Relaxed structures: FeNiSi2

Biaxial strain was applied to FeNiSi2 in the (001) plane. Positive strain is tensile. The atoms and the rest of the lattice relaxed, so that the only stress is the imposed one.

FeNiSi2 (P21), -1.5% biaxial strain in the (001) plane, relaxed in PBE (VASP):
{"group": "P2_1", "cell": {"a": 4.387, "b": 4.408, "c": 4.519, "beta": 90.57}, "sites": [["Fe", "2a", 0.3513, 0.6484, 0.6173], ["Ni", "2a", 0.1419, 0.3562, 0.0991], ["Si", "2a", 0.1565, 0.156, 0.5822], ["Si", "2a", 0.349, 0.8394, 0.1023]]}

FeNiSi2 (P21), -3% biaxial strain in the (001) plane, relaxed in PBE (VASP):
{"group": "P2_1", "cell": {"a": 4.32, "b": 4.341, "c": 4.585, "beta": 90.48}, "sites": [["Fe", "2a", 0.3515, 0.6494, 0.6185], ["Ni", "2a", 0.1414, 0.3553, 0.098], ["Si", "2a", 0.1549, 0.1561, 0.58], ["Si", "2a", 0.3498, 0.8392, 0.1027]]}

FeNiSi2 (P21), -4.5% biaxial strain in the (001) plane, relaxed in PBE (VASP):
{"group": "P2_1", "cell": {"a": 4.254, "b": 4.274, "c": 4.663, "beta": 90.31}, "sites": [["Fe", "2a", 0.3522, 0.6508, 0.6204], ["Ni", "2a", 0.1402, 0.3542, 0.0966], ["Si", "2a", 0.153, 0.1566, 0.5778], ["Si", "2a", 0.3512, 0.8385, 0.1037]]}

FeNiSi2 (P21), -4.5% biaxial strain in the (001) plane, other dimensions held, relaxed in PBE (VASP):
{"group": "P2_1", "cell": {"a": 4.254, "b": 4.274, "c": 4.461, "beta": 90.56}, "sites": [["Fe", "2a", 0.3506, 0.6514, 0.6165], ["Ni", "2a", 0.1432, 0.3532, 0.0969], ["Si", "2a", 0.1546, 0.1565, 0.5833], ["Si", "2a", 0.3496, 0.8389, 0.1043]]}
